Relaxed structures: YCu3Se3

In YCu3Se3, every Se atom was replaced by S or Te. Each began in the structure of YCu3Se3, and the atoms and the lattice relaxed within its symmetry.

YCu3Se3 (R-3), relaxed in PBEsol:
{"group": "R-3", "cell": {"a": 6.869, "c": 19.492}, "sites": [["Cu", "18f", 0.0039, 0.3576, 0.6251], ["Se", "18f", 0.0017, 0.3186, 0.418], ["Y", "6c", 0, 0, 0.1664]]}

YCu3S3 (R-3), relaxed in PBEsol:
{"group": "R-3", "cell": {"a": 6.583, "c": 18.843}, "sites": [["Cu", "18f", 0.0001, 0.6582, 0.3766], ["S", "18f", 0.0007, 0.3293, 0.416], ["Y", "6c", 0, 0, 0.1665]]}

YCu3Te3 (R-3), relaxed in PBEsol:
{"group": "R-3", "cell": {"a": 7.308, "c": 20.661}, "sites": [["Cu", "18f", 0.0195, 0.373, 0.6259], ["Te", "18f", 0.0073, 0.3143, 0.418], ["Y", "6c", 0, 0, 0.1634]]}

YCu3Te3 (R-3), held on the lattice of YCu3Se3, relaxed in PBEsol:
{"group": "R-3", "cell": {"a": 6.869, "c": 19.492}, "sites": [["Cu", "18f", 0.0109, 0.3837, 0.6271], ["Te", "18f", 0.0051, 0.2913, 0.4218], ["Y", "6c", 0, 0, 0.1655]]}
